Relaxed structures: PtH4

Biaxial strain was applied to PtH4 in the (001) plane. Positive strain is tensile. The atoms and the rest of the lattice relaxed, so that the only stress is the imposed one.

PtH4 (I41md), relaxed in PBEsol (VASP):
{"group": "I4_1md", "cell": {"a": 5.27, "c": 5.572}, "sites": [["H", "8b", 0, 0.3029, 0.9689], ["H", "8b", 0, 0.3192, 0.4775], ["Pt", "4a", 0, 0, 0.5093]]}

PtH4 (I41md), -2% biaxial strain in the (001) plane, relaxed in PBEsol (VASP):
{"group": "I4_1md", "cell": {"a": 5.164, "c": 5.761}, "sites": [["H", "8b", 0, 0.2999, 0.2138], ["H", "8b", 0, 0.3251, 0.732], ["Pt", "4a", 0, 0, 0.7605]]}

PtH4 (I41md), -1% biaxial strain in the (001) plane, relaxed in PBEsol (VASP):
{"group": "I4_1md", "cell": {"a": 5.217, "c": 5.663}, "sites": [["H", "8b", 0, 0.3015, 0.2164], ["H", "8b", 0, 0.3222, 0.7296], ["Pt", "4a", 0, 0, 0.7599]]}

PtH4 (I41md), +1% biaxial strain in the (001) plane, relaxed in PBEsol (VASP):
{"group": "I4_1md", "cell": {"a": 5.322, "c": 5.488}, "sites": [["H", "8b", 0, 0.3042, 0.221], ["H", "8b", 0, 0.3163, 0.7256], ["Pt", "4a", 0, 0, 0.7588]]}

PtH4 (I41md), +2% biaxial strain in the (001) plane, relaxed in PBEsol (VASP):
{"group": "I4_1md", "cell": {"a": 5.375, "c": 5.411}, "sites": [["H", "8b", 0, 0.1865, 0.276], ["H", "8b", 0, 0.1946, 0.7771], ["Pt", "4a", 0, 0, 0.9918]]}

PtH4 (I41md), +2% biaxial strain in the (001) plane, other dimensions held, relaxed in PBEsol (VASP):
{"group": "I4_1md", "cell": {"a": 5.375, "c": 5.572}, "sites": [["H", "8b", 0, 0.1861, 0.2698], ["H", "8b", 0, 0.1945, 0.7834], ["Pt", "4a", 0, 0, 0.9916]]}
